Relaxed structures: Zr2Ni2Au

In Zr2Ni2Au, one Zr atom in 12 was replaced by Ti or W. All runs used one cell of 30 atoms, in which the atoms and the lattice relaxed.

Zr2Ni2Au (P4/mbm), relaxed in HSE06:
{"group": "P4/mbm", "cell": {"a": 7.011, "c": 3.284}, "sites": [["Au", "2b", 0, 0, 0.5], ["Ni", "4h", 0.1243, 0.3757, 0.5], ["Zr", "4g", 0.1737, 0.6737, 0]]}

Ti substituting for Zr in Zr2Ni2Au (P4/mbm), 1 in 12, relaxed in r2SCAN:
{"group": "Amm2", "cell": {"a": 9.868, "b": 9.902, "c": 9.861}, "sites": [["Au", "4e", 0.5, 0.2498, 0.2497], ["Au", "8f", 0.1651, 0.25, 0.7505], ["Ni", "2b", 0.5, 0, 0.1242], ["Ni", "2b", 0.5, 0, 0.8752], ["Ni", "4c", 0.1561, 0, 0.8703], ["Ni", "4c", 0.1682, 0, 0.1223], ["Ni", "4e", 0.5, 0.1241, 0.5009], ["Ni", "8f", 0.1593, 0.1231, 0.5037], ["Ti", "2a", 0, 0, 0.6703], ["Zr", "2a", 0, 0, 0.3253], ["Zr", "4c", 0.3301, 0, 0.6747], ["Zr", "4c", 0.3319, 0, 0.3281], ["Zr", "4d", 0, 0.1732, 0.0003], ["Zr", "8f", 0.3322, 0.1742, 0.9989]]}

Ti substituting for Zr in Zr2Ni2Au (P4/mbm), 1 in 12, relaxed in PBEsol:
{"group": "Amm2", "cell": {"a": 9.833, "b": 9.815, "c": 9.774}, "sites": [["Au", "4e", 0.5, 0.2498, 0.2498], ["Au", "8f", 0.1651, 0.2499, 0.7505], ["Ni", "2b", 0.5, 0, 0.1243], ["Ni", "2b", 0.5, 0, 0.8753], ["Ni", "4c", 0.1563, 0, 0.8705], ["Ni", "4c", 0.1683, 0, 0.1223], ["Ni", "4e", 0.5, 0.1241, 0.501], ["Ni", "8f", 0.16, 0.1232, 0.5034], ["Ti", "2a", 0, 0, 0.6708], ["Zr", "2a", 0, 0, 0.3247], ["Zr", "4c", 0.3303, 0, 0.6753], ["Zr", "4c", 0.3319, 0, 0.3277], ["Zr", "4d", 0, 0.1737, 0.0005], ["Zr", "8f", 0.3322, 0.1746, 0.9989]]}

Ti substituting for Zr in Zr2Ni2Au (P4/mbm), 1 in 12, relaxed in HSE06:
{"group": "Amm2", "cell": {"a": 9.777, "b": 9.914, "c": 9.879}, "sites": [["Au", "4e", 0.5, 0.2498, 0.2498], ["Au", "8f", 0.1644, 0.25, 0.2505], ["Ni", "2b", 0.5, 0, 0.1244], ["Ni", "2b", 0.5, 0, 0.875], ["Ni", "4c", 0.1561, 0, 0.8705], ["Ni", "4c", 0.1676, 0, 0.1226], ["Ni", "4e", 0.5, 0.1243, 0.5008], ["Ni", "8f", 0.1592, 0.1232, 0.5034], ["Ti", "2a", 0, 0, 0.6702], ["Zr", "2a", 0, 0, 0.3258], ["Zr", "4c", 0.3299, 0, 0.6745], ["Zr", "4c", 0.332, 0, 0.3284], ["Zr", "4d", 0, 0.1729, 0.0002], ["Zr", "8f", 0.3322, 0.174, 0.9988]]}

W substituting for Zr in Zr2Ni2Au (P4/mbm), 1 in 12, relaxed in r2SCAN:
{"group": "Amm2", "cell": {"a": 9.914, "b": 9.891, "c": 9.815}, "sites": [["Au", "4e", 0.5, 0.2499, 0.7497], ["Au", "8f", 0.1667, 0.2491, 0.2518], ["Ni", "2b", 0.5, 0, 0.1239], ["Ni", "2b", 0.5, 0, 0.8753], ["Ni", "4c", 0.1543, 0, 0.8672], ["Ni", "4c", 0.1716, 0, 0.1205], ["Ni", "4e", 0.5, 0.1236, 0.5012], ["Ni", "8f", 0.1532, 0.1225, 0.5052], ["W", "2a", 0, 0, 0.6676], ["Zr", "2a", 0, 0, 0.3216], ["Zr", "4c", 0.33, 0, 0.6749], ["Zr", "4c", 0.332, 0, 0.3288], ["Zr", "4d", 0, 0.1708, 0.0017], ["Zr", "8f", 0.3328, 0.1753, 0.9989]]}

W substituting for Zr in Zr2Ni2Au (P4/mbm), 1 in 12, relaxed in PBEsol:
{"group": "Amm2", "cell": {"a": 9.862, "b": 9.81, "c": 9.741}, "sites": [["Au", "4e", 0.5, 0.2499, 0.7497], ["Au", "8f", 0.1658, 0.2496, 0.2516], ["Ni", "2b", 0.5, 0, 0.1241], ["Ni", "2b", 0.5, 0, 0.8753], ["Ni", "4c", 0.1556, 0, 0.8682], ["Ni", "4c", 0.1713, 0, 0.121], ["Ni", "4e", 0.5, 0.1237, 0.5011], ["Ni", "8f", 0.1546, 0.1227, 0.5045], ["W", "2a", 0, 0, 0.6687], ["Zr", "2a", 0, 0, 0.3215], ["Zr", "4c", 0.3301, 0, 0.6751], ["Zr", "4c", 0.3321, 0, 0.3284], ["Zr", "4d", 0, 0.1713, 0.0018], ["Zr", "8f", 0.3328, 0.1756, 0.999]]}

W substituting for Zr in Zr2Ni2Au (P4/mbm), 1 in 12, relaxed in HSE06:
{"group": "Amm2", "cell": {"a": 9.859, "b": 9.881, "c": 9.818}, "sites": [["Au", "4e", 0.5, 0.2496, 0.7499], ["Au", "8f", 0.1671, 0.2495, 0.2516], ["Ni", "2b", 0.5, 0, 0.1243], ["Ni", "2b", 0.5, 0, 0.8753], ["Ni", "4c", 0.156, 0, 0.8678], ["Ni", "4c", 0.1721, 0, 0.1213], ["Ni", "4e", 0.5, 0.1238, 0.5011], ["Ni", "8f", 0.1533, 0.1228, 0.5045], ["W", "2a", 0, 0, 0.6666], ["Zr", "2a", 0, 0, 0.3224], ["Zr", "4c", 0.3295, 0, 0.6749], ["Zr", "4c", 0.3322, 0, 0.3291], ["Zr", "4d", 0, 0.1701, 0.0015], ["Zr", "8f", 0.333, 0.1754, 0.999]]}
